Computed properties of Ga2B3N3P2 (I-4m2)

Ga2B3N3P2 was derived from Al2B3N3P2 (I-4m2; itself made from BN by substitution) by replacing Al by Ga.

Method
r2SCAN: meta-GGA DFT (VASP), gave the structure
PBEsol: plane-wave DFT (VASP), relaxed for itself

Computing times, on virtual CPUs of a shared AMD EPYC server
Method | k-points | One run
r2SCAN (VASP) | 12×12×12 | 3.2 min on 6 CPUs
PBEsol (VASP) | 12×12×12 | 2.9 min on 2 CPUs
One run is the wall time to compute the 10-atom cell from scratch, at fixed geometry with those k-points, plus any analysis of its bands, orbitals and charges, which differs between methods.

In a related crystal, the refractive index at 589 nm still moved on a denser k-mesh. The formation energy's elemental references include orthorhombic P. Optical values are for the mean permittivity over polarisations, from direct transitions, broadened by 0.1 eV or more, and lack excitons, local fields and phonons. They have a k-mesh of their own (16×16×16), which can leave them a few per cent off. Free electrons have Gaussian fillings of 0.2 eV here, and an assumed damping of 0.1 eV. In tests on transparent crystals, the index at 589 nm was typically 11% too high in PBEsol and 6% too high in r2SCAN. In tests on known metals, the reflectance of orange or red light was typically 5 points off, but up to 30 in coloured ones such as copper and gold. In tests on known crystals, the index and extinction at 193 nm were typically 0.1 off, and at times 0.6. The density of states is a broadened average over interpolated bands, and can be 20% or more from the value at the Fermi level itself.

Properties
Formation energy (eV/atom): r2SCAN gives −0.209, PBEsol gives −0.238
Volume per atom (Å³): r2SCAN gives 10.27, PBEsol gives 10.01
Reflectance at 589 nm (%): r2SCAN gives 19.3, PBEsol gives 31.1
Refractive index at 589 nm: r2SCAN gives 2.50, PBEsol gives 2.80
Extinction coefficient at 193 nm: r2SCAN gives 1.84, PBEsol gives 2.06
Density of states at E_F (states/eV per atom): r2SCAN gives 0.23, PBEsol gives 0.27

It has no band gap in r2SCAN.

Structure
data_Ga2B3N3P2
_symmetry_space_group_name_H-M 'I-4m2'
_symmetry_Int_Tables_number 119
_cell_length_a 3.013
_cell_length_b 3.013
_cell_length_c 22.642
_cell_angle_alpha 90
_cell_angle_beta 90
_cell_angle_gamma 90
loop_
_atom_site_label
_atom_site_fract_x
_atom_site_fract_y
_atom_site_fract_z
B1 0 0 0.2134
B2 0 0 0
N1 0 0.5 0.25
N2 0.5 0 0.1779
Ga1 0 0 0.3758
P1 0 0.5 0.0501